Relaxed structures: AlF3

One point defect at a time was put into AlF3: F vacancy; Al vacancy. The perfect cell has 32 atoms. Its lattice was held, and the atoms relaxed.

A neutral F vacancy in AlF3 (R-3c), 32-atom cell, spin-polarized, relaxed in PBEsol (Quantum ESPRESSO):
{"group": "C2", "cell": {"a": 10.134, "b": 9.947, "c": 7.1, "beta": 91.5}, "sites": [["Al", "4c", 0, 0.9999, 0.75], ["Al", "4c", 0.0001, 0.5008, 0.7545], ["Al", "4c", 0.2498, 0.2501, 0.2493], ["Al", "4c", 0.2499, 0.2502, 0.7507], ["F", "2a", 0, 0.9643, 0], ["F", "2b", 0, 0.0357, 0.5], ["F", "2b", 0, 0.5301, 0.5], ["F", "4c", 0.105, 0.3555, 0.7247], ["F", "4c", 0.1057, 0.6452, 0.216], ["F", "4c", 0.1061, 0.1438, 0.2141], ["F", "4c", 0.1061, 0.856, 0.7137], ["F", "4c", 0.1438, 0.3946, 0.2765], ["F", "4c", 0.1442, 0.1057, 0.7852], ["F", "4c", 0.1442, 0.8943, 0.2858], ["F", "4c", 0.1448, 0.6058, 0.785], ["F", "4c", 0.2472, 0.2174, 0.4999], ["F", "4c", 0.2474, 0.7842, 0.9999]]}

A neutral Al vacancy in AlF3 (R-3c), 32-atom cell, spin-polarized, relaxed in PBEsol (Quantum ESPRESSO):
31
Lattice="-4.9736 -2.8715 4.175 -4.9736 2.8715 -4.175 0 -5.743 -4.175" pbc="T T T"
Al -2.5 -4.302 -6.251
F -6.166 -4.749 -5.089
F -2.764 -2.947 -5.086
F -6.027 -0.899 -5.085
Al -4.987 -5.737 -4.164
Al -2.5 -1.43 -4.164
F -1.292 -6.367 -3.129
F -9.867 -4.318 -3.125
F -4.592 -4.291 -3.132
F -6.418 -2.496 -3.133
F -3.95 -1.812 -3.133
F -3.805 2.084 -3.125
F -6.275 -6.177 -2.988
F -1.475 -2.324 -2.986
F -7.213 -0.097 -2.986
Al -2.5 -7.173 -2.076
Al -4.987 -2.866 -2.076
Al -0.013 -2.866 -2.076
F -2.76 -5.635 -1.167
F -8.498 -3.409 -1.166
F -3.698 0.445 -1.164
F -6.168 -7.815 -1.027
F -6.023 -3.92 -1.02
F -3.556 -3.237 -1.02
F -5.381 -1.441 -1.02
F -0.106 -1.415 -1.028
F -8.681 0.635 -1.024
Al -2.5 -4.302 0.011
F -3.946 -4.833 0.933
F -7.209 -2.785 0.934
F -3.807 -0.983 0.936
